Relaxed structures: Y2O2BrI

Sheets with different numbers of (001) layers were taken from layered Y2O2BrI, stacked as in the bulk. Each sheet stands free in vacuum, and its atoms and in-plane lattice relaxed.

Y2O2BrI (P4mm), relaxed in LDA (GPAW):
{"group": "P4mm", "cell": {"a": 3.807, "c": 8.506}, "sites": [["Br", "1b", 0.5, 0.5, 0.1843], ["I", "1a", 0, 0, 0.5211], ["O", "2c", 0, 0.5, 0.8684], ["Y", "1a", 0, 0, 0.9977], ["Y", "1b", 0.5, 0.5, 0.7403]]}

Y2O2BrI (P4mm), relaxed in r2SCAN+D3(BJ)-ATM (our DFT code):
{"group": "P4mm", "cell": {"a": 3.88, "c": 8.826}, "sites": [["Br", "1b", 0.5, 0.5, 0.1787], ["I", "1a", 0, 0, 0.5274], ["O", "2c", 0, 0.5, 0.8683], ["Y", "1a", 0, 0, 0.9939], ["Y", "1b", 0.5, 0.5, 0.7435]]}

A sheet of Y2O2BrI (P4mm), 1 layer, relaxed in HSE06+D3 (VASP):
6
Lattice="3.8622 0 0 0 3.8622 0 0 0 18.8208" pbc="T T F"
Br 1.931 1.931 6.509
Y 0 0 8.173
O 1.931 0 9.276
O 0 1.931 9.276
Y 1.931 1.931 10.376
I 0 0 12.302

A sheet of Y2O2BrI (P4mm), 1 layer, relaxed in rVV10 (VASP):
6
Lattice="3.9092 0 0 0 3.9092 0 0 0 18.8208" pbc="T T F"
Br 1.955 1.955 6.468
Y 0 0 8.149
O 1.955 0 9.276
O 0 1.955 9.276
Y 1.955 1.955 10.397
I 0 0 12.347

A sheet of Y2O2BrI (P4mm), 1 layer, relaxed in r2SCAN+D3(BJ) (our DFT code):
6
Lattice="3.873 0 0 0 3.873 0 0 0 18.8208" pbc="T T F"
Br 1.937 1.937 6.516
Y 0 0 8.165
O 1.937 0 9.276
O 0 1.937 9.276
Y 1.937 1.937 10.382
I 0 0 12.299

A sheet of Y2O2BrI (P4mm), 1 layer, relaxed in LDA (GPAW):
6
Lattice="3.798 0 0 0 3.798 0 0 0 18.8208" pbc="T T F"
Br 1.899 1.899 6.569
Y 0 0 8.176
O 1.899 0 9.276
O 0 1.899 9.276
Y 1.899 1.899 10.372
I 0 0 12.243

A sheet of Y2O2BrI (P4mm), 1 layer, relaxed in r2SCAN+D3(BJ)-ATM (our DFT code):
6
Lattice="3.8747 0 0 0 3.8747 0 0 0 18.8208" pbc="T T F"
Br 1.937 1.937 6.517
Y 0 0 8.167
O 1.937 0 9.276
O 0 1.937 9.276
Y 1.937 1.937 10.381
I 0 0 12.298

A sheet of Y2O2BrI (P4mm), 2 layers, relaxed in HSE06+D3 (VASP):
12
Lattice="3.8636 0 0 0 3.8636 0 0 0 27.5785" pbc="T T F"
Br 1.932 1.932 6.361
Y 0 0 8.024
O 1.932 0 9.127
O 0 1.932 9.127
Y 1.932 1.932 10.226
I 0 0 12.139
Br 1.932 1.932 15.431
Y 0 0 17.081
O 1.932 0 18.184
O 0 1.932 18.184
Y 1.932 1.932 19.282
I 0 0 21.207

A sheet of Y2O2BrI (P4mm), 2 layers, relaxed in rVV10 (VASP):
12
Lattice="3.9131 0 0 0 3.9131 0 0 0 27.5785" pbc="T T F"
Br 1.957 1.957 6.438
Y 0 0 8.119
O 1.957 0 9.243
O 0 1.957 9.243
Y 1.957 1.957 10.364
I 0 0 12.301
Br 1.957 1.957 15.276
Y 0 0 16.94
O 1.957 0 18.065
O 0 1.957 18.065
Y 1.957 1.957 19.185
I 0 0 21.133

A sheet of Y2O2BrI (P4mm), 2 layers, relaxed in r2SCAN+D3(BJ) (our DFT code):
12
Lattice="3.8749 0 0 0 3.8749 0 0 0 27.5785" pbc="T T F"
Br 1.937 1.937 6.497
Y 0 0 8.146
O 1.937 0 9.255
O 0 1.937 9.255
Y 1.937 1.937 10.36
I 0 0 12.264
Br 1.937 1.937 15.313
Y 0 0 16.944
O 1.937 0 18.053
O 0 1.937 18.053
Y 1.937 1.937 19.158
I 0 0 21.074

A sheet of Y2O2BrI (P4mm), 2 layers, relaxed in LDA (GPAW):
12
Lattice="3.8022 0 0 0 3.8022 0 0 0 27.5785" pbc="T T F"
Br 1.901 1.901 6.684
Y 0 0 8.289
O 1.901 0 9.387
O 0 1.901 9.387
Y 1.901 1.901 10.482
I 0 0 12.345
Br 1.901 1.901 15.228
Y 0 0 16.823
O 1.901 0 17.922
O 0 1.901 17.922
Y 1.901 1.901 19.016
I 0 0 20.886

A sheet of Y2O2BrI (P4mm), 2 layers, relaxed in r2SCAN+D3(BJ)-ATM (our DFT code):
12
Lattice="3.8771 0 0 0 3.8771 0 0 0 27.5785" pbc="T T F"
Br 1.939 1.939 6.475
Y 0 0 8.124
O 1.939 0 9.233
O 0 1.939 9.233
Y 1.939 1.939 10.337
I 0 0 12.244
Br 1.939 1.939 15.332
Y 0 0 16.967
O 1.939 0 18.076
O 0 1.939 18.076
Y 1.939 1.939 19.18
I 0 0 21.097
